Crystal record: HfZrSn2Se2Te6 (Pm)

HfZrSn2Se2Te6 was built from ZrTiSeTe3 (Pm; itself made from ZrTiTe4 by substitution) by making a 1 + 1 superlattice of Zr and Hf (100) planes (on the ordered crystal's own axes), then replacing Ti by Sn.

How was it computed?
We optimised the atoms and lattice with plane-wave rev-vdW-DF2 in VASP, keeping the symmetry. We then ran r2SCAN+rVV10 (VASP) on the result.

Computing times, on virtual CPUs of a shared Intel Xeon server
Method | k-points | One run
rev-vdW-DF2 (VASP) | 8×5×2 | 2.3 min on 8 CPUs
r2SCAN+rVV10 (VASP) | 8×5×2 | 5.7 min on 4 CPUs
HSE06 (VASP) | 4×3×1 | 5.7 min on 12 CPUs
One run is the wall time to compute the 12-atom cell from scratch, at fixed geometry with those k-points, plus any analysis of its bands, orbitals and charges, which differs between methods.

The density of states is a broadened average over interpolated bands, and can be 20% or more from the value at the Fermi level itself.

Where are the atoms?
data_HfZrSn2Se2Te6
_symmetry_space_group_name_H-M 'Pm'
_symmetry_Int_Tables_number 6
_cell_length_a 7.231
_cell_length_b 3.896
_cell_length_c 12.941
_cell_angle_alpha 90
_cell_angle_beta 90.69
_cell_angle_gamma 90
loop_
_atom_site_label
_atom_site_fract_x
_atom_site_fract_y
_atom_site_fract_z
Sn1 0.0117 0 0.4999
Sn2 0.0129 0 0.9996
Se1 0.1826 0.5 0.3763
Se2 0.1788 0.5 0.8748
Hf1 0.4822 0.5 0.4927
Zr1 0.4818 0.5 0.9921
Te1 0.8137 0.5 0.1297
Te2 0.8098 0.5 0.6293
Te3 0.3482 0 0.1401
Te4 0.3481 0 0.6385
Te5 0.6633 0 0.3641
Te6 0.6668 0 0.8629

What does the calculation predict?
Property | rev-vdW-DF2 | r2SCAN+rVV10
Formation energy (eV/atom) | −0.525 | n/a
Volume per atom (Å³) | 30.38 | n/a
Density of states within 0.4 eV of E_F (states/eV per atom) | 0.47 | 0.37

It has no band gap in rev-vdW-DF2.